Relaxed structures: LaAl2

Hydrostatic pressure was applied to LaAl2. The atoms and the lattice relaxed at each pressure.

LaAl2 (Fd-3m), at 1.5 GPa, relaxed in PBEsol (VASP):
{"group": "Fd-3m", "origin": 2, "cell": {"a": 8.008}, "sites": [["Al", "16d", 0, 0, 0.5], ["La", "8a", 0.125, 0.125, 0.125]]}

LaAl2 (Fd-3m), at 1.5 GPa, relaxed in r2SCAN (VASP):
{"group": "Fd-3m", "origin": 2, "cell": {"a": 8.071}, "sites": [["Al", "16d", 0, 0, 0.5], ["La", "8a", 0.125, 0.125, 0.125]]}

LaAl2 (Fd-3m), at 3 GPa, relaxed in PBEsol (VASP):
{"group": "Fd-3m", "origin": 2, "cell": {"a": 7.958}, "sites": [["Al", "16d", 0, 0, 0.5], ["La", "8a", 0.125, 0.125, 0.125]]}

LaAl2 (Fd-3m), at 3 GPa, relaxed in r2SCAN (VASP):
{"group": "Fd-3m", "origin": 2, "cell": {"a": 8.021}, "sites": [["Al", "16d", 0, 0, 0.5], ["La", "8a", 0.125, 0.125, 0.125]]}

LaAl2 (Fd-3m), at 4.5 GPa, relaxed in PBEsol (VASP):
{"group": "Fd-3m", "origin": 2, "cell": {"a": 7.911}, "sites": [["Al", "16d", 0, 0, 0.5], ["La", "8a", 0.125, 0.125, 0.125]]}

LaAl2 (Fd-3m), at 4.5 GPa, relaxed in r2SCAN (VASP):
{"group": "Fd-3m", "origin": 2, "cell": {"a": 7.973}, "sites": [["Al", "16d", 0, 0, 0.5], ["La", "8a", 0.125, 0.125, 0.125]]}

LaAl2 (Fd-3m), at 6 GPa, relaxed in PBEsol (VASP):
{"group": "Fd-3m", "origin": 2, "cell": {"a": 7.868}, "sites": [["Al", "16d", 0, 0, 0.5], ["La", "8a", 0.125, 0.125, 0.125]]}

LaAl2 (Fd-3m), at 6 GPa, relaxed in r2SCAN (VASP):
{"group": "Fd-3m", "origin": 2, "cell": {"a": 7.929}, "sites": [["Al", "16d", 0, 0, 0.5], ["La", "8a", 0.125, 0.125, 0.125]]}
